Relaxed structures: Ba2RuInO6

In Ba2RuInO6, one In atom in 4 was replaced by Cd, Sn or Hg. All runs used one cell of 40 atoms, in which the atoms and the lattice relaxed.

Ba2RuInO6 (Fm-3m), spin-polarized, not the ground state, relaxed in r2SCAN+rVV10:
{"group": "Fm-3m", "cell": {"a": 8.188}, "sites": [["Ba", "8c", 0.25, 0.25, 0.25], ["In", "4a", 0, 0, 0], ["O", "24e", 0, 0, 0.2612], ["Ru", "4b", 0, 0, 0.5]]}

Cd substituting for In in Ba2RuInO6 (Fm-3m), 1 in 4, spin-polarized, not the ground state, relaxed in r2SCAN:
{"group": "Pm-3m", "cell": {"a": 8.238}, "sites": [["Ba", "8g", 0.2494, 0.2494, 0.2494], ["Cd", "1a", 0, 0, 0], ["In", "3c", 0, 0.5, 0.5], ["O", "6e", 0, 0, 0.2694], ["O", "6f", 0.2616, 0.5, 0.5], ["O", "12h", 0, 0.2389, 0.5], ["Ru", "1b", 0.5, 0.5, 0.5], ["Ru", "3d", 0, 0, 0.5]]}

Cd substituting for In in Ba2RuInO6 (Fm-3m), 1 in 4, spin-polarized, not the ground state, relaxed in PBEsol:
{"group": "Pm-3m", "cell": {"a": 8.191}, "sites": [["Ba", "8g", 0.249, 0.249, 0.249], ["Cd", "1a", 0, 0, 0], ["In", "3c", 0, 0.5, 0.5], ["O", "6e", 0, 0, 0.2686], ["O", "6f", 0.2617, 0.5, 0.5], ["O", "12h", 0, 0.2389, 0.5], ["Ru", "1b", 0.5, 0.5, 0.5], ["Ru", "3d", 0, 0, 0.5]]}

Cd substituting for In in Ba2RuInO6 (Fm-3m), 1 in 4, spin-polarized, not the ground state, relaxed in r2SCAN+rVV10:
{"group": "Pm-3m", "cell": {"a": 8.208}, "sites": [["Ba", "8g", 0.2493, 0.2493, 0.2493], ["Cd", "1a", 0, 0, 0], ["In", "3c", 0, 0.5, 0.5], ["O", "6e", 0, 0, 0.2689], ["O", "6f", 0.2614, 0.5, 0.5], ["O", "12h", 0, 0.239, 0.5], ["Ru", "1b", 0.5, 0.5, 0.5], ["Ru", "3d", 0, 0, 0.5]]}

Sn substituting for In in Ba2RuInO6 (Fm-3m), 1 in 4, spin-polarized, not the ground state, relaxed in r2SCAN:
{"group": "Pm-3m", "cell": {"a": 8.2}, "sites": [["Ba", "8g", 0.251, 0.251, 0.251], ["In", "3c", 0, 0.5, 0.5], ["O", "6e", 0, 0, 0.2528], ["O", "6f", 0.2612, 0.5, 0.5], ["O", "12h", 0, 0.2386, 0.5], ["Ru", "1b", 0.5, 0.5, 0.5], ["Ru", "3d", 0, 0, 0.5], ["Sn", "1a", 0, 0, 0]]}

Sn substituting for In in Ba2RuInO6 (Fm-3m), 1 in 4, spin-polarized, not the ground state, relaxed in PBEsol:
{"group": "Pm-3m", "cell": {"a": 8.157}, "sites": [["Ba", "8g", 0.2513, 0.2513, 0.2513], ["In", "3c", 0, 0.5, 0.5], ["O", "6e", 0, 0, 0.2538], ["O", "6f", 0.261, 0.5, 0.5], ["O", "12h", 0, 0.2386, 0.5], ["Ru", "1b", 0.5, 0.5, 0.5], ["Ru", "3d", 0, 0, 0.5], ["Sn", "1a", 0, 0, 0]]}

Sn substituting for In in Ba2RuInO6 (Fm-3m), 1 in 4, spin-polarized, not the ground state, relaxed in r2SCAN+rVV10:
{"group": "Pm-3m", "cell": {"a": 8.173}, "sites": [["Ba", "8g", 0.251, 0.251, 0.251], ["In", "3c", 0, 0.5, 0.5], ["O", "6e", 0, 0, 0.2529], ["O", "6f", 0.261, 0.5, 0.5], ["O", "12h", 0, 0.2388, 0.5], ["Ru", "1b", 0.5, 0.5, 0.5], ["Ru", "3d", 0, 0, 0.5], ["Sn", "1a", 0, 0, 0]]}

Hg substituting for In in Ba2RuInO6 (Fm-3m), 1 in 4, spin-polarized, not the ground state, relaxed in r2SCAN:
{"group": "Pm-3m", "cell": {"a": 8.26}, "sites": [["Ba", "8g", 0.2498, 0.2498, 0.2498], ["Hg", "1a", 0, 0, 0], ["In", "3c", 0, 0.5, 0.5], ["O", "6e", 0, 0, 0.2716], ["O", "6f", 0.2618, 0.5, 0.5], ["O", "12h", 0, 0.239, 0.5], ["Ru", "1b", 0.5, 0.5, 0.5], ["Ru", "3d", 0, 0, 0.5]]}

Hg substituting for In in Ba2RuInO6 (Fm-3m), 1 in 4, spin-polarized, not the ground state, relaxed in PBEsol:
{"group": "Pm-3m", "cell": {"a": 8.214}, "sites": [["Ba", "8g", 0.2497, 0.2497, 0.2497], ["Hg", "1a", 0, 0, 0], ["In", "3c", 0, 0.5, 0.5], ["O", "6e", 0, 0, 0.2709], ["O", "6f", 0.2618, 0.5, 0.5], ["O", "12h", 0, 0.239, 0.5], ["Ru", "1b", 0.5, 0.5, 0.5], ["Ru", "3d", 0, 0, 0.5]]}

Hg substituting for In in Ba2RuInO6 (Fm-3m), 1 in 4, spin-polarized, not the ground state, relaxed in r2SCAN+rVV10:
{"group": "Pm-3m", "cell": {"a": 8.23}, "sites": [["Ba", "8g", 0.2497, 0.2497, 0.2497], ["Hg", "1a", 0, 0, 0], ["In", "3c", 0, 0.5, 0.5], ["O", "6e", 0, 0, 0.2712], ["O", "6f", 0.2616, 0.5, 0.5], ["O", "12h", 0, 0.2392, 0.5], ["Ru", "1b", 0.5, 0.5, 0.5], ["Ru", "3d", 0, 0, 0.5]]}
